Relaxed structures: MoReS4

Hydrostatic pressure was applied to MoReS4. The atoms and the lattice relaxed at each pressure.

MoReS4 (P21/m), at 2 GPa, relaxed in r2SCAN+D3(BJ) (VASP):
{"group": "P2_1/m", "cell": {"a": 5.664, "b": 3.149, "c": 11.831, "beta": 97.1}, "sites": [["Mo", "2e", 0.2005, 0.25, 0.0064], ["Re", "2e", 0.2999, 0.75, 0.5022], ["S", "2e", 0.0474, 0.25, 0.3906], ["S", "2e", 0.1189, 0.75, 0.146], ["S", "2e", 0.3908, 0.75, 0.8871], ["S", "2e", 0.4573, 0.25, 0.6431]]}

MoReS4 (P21/m), at 2 GPa, relaxed in rev-vdW-DF2 (VASP):
{"group": "P2_1/m", "cell": {"a": 5.677, "b": 3.146, "c": 11.794, "beta": 97.28}, "sites": [["Mo", "2e", 0.2018, 0.25, 0.0067], ["Re", "2e", 0.2998, 0.75, 0.5024], ["S", "2e", 0.0453, 0.25, 0.3888], ["S", "2e", 0.1178, 0.75, 0.1477], ["S", "2e", 0.3904, 0.75, 0.8857], ["S", "2e", 0.4594, 0.25, 0.6454]]}

MoReS4 (P21/m), at 4 GPa, relaxed in r2SCAN+D3(BJ) (VASP):
{"group": "P2_1/m", "cell": {"a": 5.641, "b": 3.137, "c": 11.596, "beta": 97.42}, "sites": [["Mo", "2e", 0.2013, 0.25, 0.0066], ["Re", "2e", 0.2997, 0.75, 0.5023], ["S", "2e", 0.0455, 0.25, 0.3882], ["S", "2e", 0.1199, 0.75, 0.1488], ["S", "2e", 0.3891, 0.75, 0.8846], ["S", "2e", 0.4587, 0.25, 0.646]]}

MoReS4 (P21/m), at 4 GPa, relaxed in rev-vdW-DF2 (VASP):
{"group": "P2_1/m", "cell": {"a": 5.654, "b": 3.133, "c": 11.558, "beta": 97.6}, "sites": [["Mo", "2e", 0.2028, 0.25, 0.0068], ["Re", "2e", 0.2997, 0.75, 0.5024], ["S", "2e", 0.0433, 0.25, 0.3863], ["S", "2e", 0.1188, 0.75, 0.1505], ["S", "2e", 0.3888, 0.75, 0.8832], ["S", "2e", 0.4608, 0.25, 0.6484]]}

MoReS4 (P21/m), at 8 GPa, relaxed in r2SCAN+D3(BJ) (VASP):
{"group": "P2_1/m", "cell": {"a": 5.6, "b": 3.114, "c": 11.272, "beta": 97.85}, "sites": [["Mo", "2e", 0.2027, 0.25, 0.0068], ["Re", "2e", 0.2996, 0.75, 0.5023], ["S", "2e", 0.0426, 0.25, 0.3845], ["S", "2e", 0.1212, 0.75, 0.1527], ["S", "2e", 0.3867, 0.75, 0.8809], ["S", "2e", 0.4606, 0.25, 0.6503]]}

MoReS4 (P21/m), at 8 GPa, relaxed in rev-vdW-DF2 (VASP):
{"group": "P2_1/m", "cell": {"a": 5.609, "b": 3.109, "c": 11.244, "beta": 98.04}, "sites": [["Mo", "2e", 0.2045, 0.25, 0.007], ["Re", "2e", 0.2995, 0.75, 0.5025], ["S", "2e", 0.0402, 0.25, 0.3825], ["S", "2e", 0.1198, 0.75, 0.1543], ["S", "2e", 0.3862, 0.75, 0.8793], ["S", "2e", 0.463, 0.25, 0.6528]]}
